Relaxed structures: EuRu2P2

In EuRu2P2, one Ru atom in 10 was replaced by Cu or Os. All runs used one cell of 25 atoms, in which the atoms and the lattice relaxed.

EuRu2P2 (I4/mmm), spin-polarized, relaxed in r2SCAN (doubtful: it relaxed to a cell whose proportions differ from the given one's by over 8%):
{"group": "I4/mmm", "cell": {"a": 4.024, "c": 10.773}, "sites": [["Eu", "2a", 0, 0, 0], ["P", "4e", 0, 0, 0.3556], ["Ru", "4d", 0, 0.5, 0.25]]}

Cu substituting for Ru in EuRu2P2 (I4/mmm), 1 in 10, spin-polarized, relaxed in PBEsol:
{"group": "I-4", "cell": {"a": 8.963, "c": 9.882}, "sites": [["Cu", "2d", 0, 0.5, 0.75], ["Eu", "2b", 0, 0, 0.5], ["Eu", "8g", 0.0989, 0.6992, 0.9995], ["P", "4e", 0, 0, 0.1307], ["P", "8g", 0.1008, 0.7019, 0.6263], ["P", "8g", 0.1011, 0.7001, 0.3688], ["Ru", "2c", 0, 0.5, 0.25], ["Ru", "8g", 0.0996, 0.2019, 0.7505], ["Ru", "8g", 0.1, 0.199, 0.2512]]}

Cu substituting for Ru in EuRu2P2 (I4/mmm), 1 in 10, spin-polarized, relaxed in r2SCAN (doubtful: it relaxed to a cell whose proportions differ from the given one's by over 8%):
{"group": "I-4", "cell": {"a": 8.858, "c": 11.218}, "sites": [["Cu", "2d", 0, 0.5, 0.75], ["Eu", "2b", 0, 0, 0.5], ["Eu", "8g", 0.0992, 0.7015, 0.0004], ["P", "4e", 0, 0, 0.1472], ["P", "8g", 0.0993, 0.7057, 0.6371], ["P", "8g", 0.1072, 0.6983, 0.3532], ["Ru", "2c", 0, 0.5, 0.25], ["Ru", "8g", 0.0965, 0.1969, 0.2553], ["Ru", "8g", 0.0996, 0.2092, 0.7515]]}

Os substituting for Ru in EuRu2P2 (I4/mmm), 1 in 10, spin-polarized, relaxed in PBEsol:
{"group": "I-4", "cell": {"a": 9.006, "c": 9.895}, "sites": [["Eu", "2b", 0, 0, 0.5], ["Eu", "8g", 0.1, 0.701, 0.0004], ["Os", "2d", 0, 0.5, 0.75], ["P", "4e", 0, 0, 0.1331], ["P", "8g", 0.0998, 0.6998, 0.3675], ["P", "8g", 0.1004, 0.7, 0.6321], ["Ru", "2c", 0, 0.5, 0.25], ["Ru", "8g", 0.1, 0.2002, 0.25], ["Ru", "8g", 0.1001, 0.1997, 0.7494]]}

Os substituting for Ru in EuRu2P2 (I4/mmm), 1 in 10, spin-polarized, relaxed in r2SCAN (doubtful: it relaxed to a cell whose proportions differ from the given one's by over 8%):
{"group": "I-4", "cell": {"a": 9.005, "c": 10.77}, "sites": [["Eu", "2b", 0, 0, 0.5], ["Eu", "8g", 0.1003, 0.7005, 0.0003], ["Os", "2d", 0, 0.5, 0.75], ["P", "4e", 0, 0, 0.1444], ["P", "8g", 0.0996, 0.7002, 0.3554], ["P", "8g", 0.1003, 0.7, 0.644], ["Ru", "2c", 0, 0.5, 0.25], ["Ru", "8g", 0.0999, 0.2002, 0.2495], ["Ru", "8g", 0.1, 0.1995, 0.7498]]}
